Relaxed structures: PtCuAl2

In PtCuAl2, every Pt atom was replaced by Ni, Ag or Ir. Each began in the structure of PtCuAl2, and the atoms and the lattice relaxed within its symmetry.

PtCuAl2 (P4/mmm), relaxed in PBE (VASP):
{"group": "P4/mmm", "cell": {"a": 4.114, "c": 3.332}, "sites": [["Al", "2f", 0, 0.5, 0], ["Cu", "1d", 0.5, 0.5, 0.5], ["Pt", "1b", 0, 0, 0.5]]}

NiCuAl2 (P4/mmm), relaxed in PBEsol (our DFT code):
{"group": "P4/mmm", "cell": {"a": 4.114, "c": 2.892}, "sites": [["Al", "2f", 0, 0.5, 0], ["Cu", "1d", 0.5, 0.5, 0.5], ["Ni", "1b", 0, 0, 0.5]]}

AgCuAl2 (P4/mmm), relaxed in PBEsol (our DFT code):
{"group": "P4/mmm", "cell": {"a": 3.977, "c": 3.713}, "sites": [["Ag", "1b", 0, 0, 0.5], ["Al", "2f", 0, 0.5, 0], ["Cu", "1d", 0.5, 0.5, 0.5]]}

AgCuAl2 (P4/mmm), relaxed in PBE (VASP):
{"group": "P4/mmm", "cell": {"a": 4.007, "c": 3.815}, "sites": [["Ag", "1b", 0, 0, 0.5], ["Al", "2f", 0, 0.5, 0], ["Cu", "1d", 0.5, 0.5, 0.5]]}

IrCuAl2 (P4/mmm), relaxed in PBEsol (our DFT code):
{"group": "P4/mmm", "cell": {"a": 4.251, "c": 2.924}, "sites": [["Al", "2f", 0, 0.5, 0], ["Cu", "1d", 0.5, 0.5, 0.5], ["Ir", "1b", 0, 0, 0.5]]}

IrCuAl2 (P4/mmm), relaxed in PBE (VASP):
{"group": "P4/mmm", "cell": {"a": 4.298, "c": 2.948}, "sites": [["Al", "2f", 0, 0.5, 0], ["Cu", "1d", 0.5, 0.5, 0.5], ["Ir", "1b", 0, 0, 0.5]]}

NiCuAl2 (P4/mmm), held on the lattice of PtCuAl2, spin-polarized, relaxed in PBEsol (our DFT code):
{"group": "P4/mmm", "cell": {"a": 4.076, "c": 3.288}, "sites": [["Al", "2f", 0, 0.5, 0], ["Cu", "1d", 0.5, 0.5, 0.5], ["Ni", "1b", 0, 0, 0.5]]}

NiCuAl2 (P4/mmm), held on the lattice of PtCuAl2, spin-polarized, relaxed in PBE (VASP):
{"group": "P4/mmm", "cell": {"a": 4.114, "c": 3.332}, "sites": [["Al", "2f", 0, 0.5, 0], ["Cu", "1d", 0.5, 0.5, 0.5], ["Ni", "1b", 0, 0, 0.5]]}
